Computed properties of Ca4Pd3Zn (Pmm2)

This crystal was derived from Ca4Cu3Zn (Pmm2) by replacing Cu by Pd.

Method
We optimised the atoms and lattice with plane-wave r2SCAN in VASP, keeping the symmetry. We then ran the hybrid HSE06 (VASP) on the result. For comparison we relaxed it with PBEsol (VASP) and the machine-learned potential SevenNet-0.

Computing times, on virtual CPUs of a shared Intel Xeon server
Method | k-points | One run
r2SCAN (VASP) | 10×10×4 | not given
r2SCAN (GPAW) | 10×10×4 | 16 min on 8 CPUs
PBEsol (VASP) | 10×10×4 | not given
OFR2 (VASP) | 10×10×4 | not given
HSE06 (VASP) | 8×8×4 | not given
SevenNet-0 | n/a | under 1 s on 1 CPU
One run is the wall time to compute the 8-atom cell from scratch, at fixed geometry with those k-points, plus any analysis of its bands, orbitals and charges, which differs between methods. HSE06 (VASP) takes its exact exchange from every second k-point along each axis.

HSE06 tends to make a metal's bands too wide and its moments too large, so a GGA is often nearer to measurement. The density of states is a broadened average over interpolated bands, and can be 20% or more from the value at the Fermi level itself.

Properties
Formation energy (eV/atom): r2SCAN gives −0.599, PBEsol gives −0.548, SevenNet-0 gives −0.605
Volume per atom (Å³): r2SCAN gives 24.23, PBEsol gives 23.40, SevenNet-0 gives 24.82
Bulk modulus (GPa): SevenNet-0 gives 43
Density of states at E_F (states/eV per atom): r2SCAN gives 0.45, HSE06 gives 0.37, PBEsol gives 0.49

It has no band gap in r2SCAN. It has none in HSE06 either.

Stability
At 0 K, SevenNet-0 finds no imaginary vibration in a supercell of 32 atoms.

Structure
data_Ca4Pd3Zn
_symmetry_space_group_name_H-M 'Pmm2'
_symmetry_Int_Tables_number 25
_cell_length_a 4.091
_cell_length_b 4.336
_cell_length_c 10.924
_cell_angle_alpha 90
_cell_angle_beta 90
_cell_angle_gamma 90
loop_
_atom_site_label
_atom_site_fract_x
_atom_site_fract_y
_atom_site_fract_z
Ca1 0 0 0.9992
Ca2 0 0.5 0.2962
Ca3 0.5 0 0.5081
Ca4 0.5 0.5 0.7766
Pd1 0 0 0.7225
Pd2 0 0.5 0.5675
Pd3 0.5 0 0.2064
Zn1 0.5 0.5 0.0844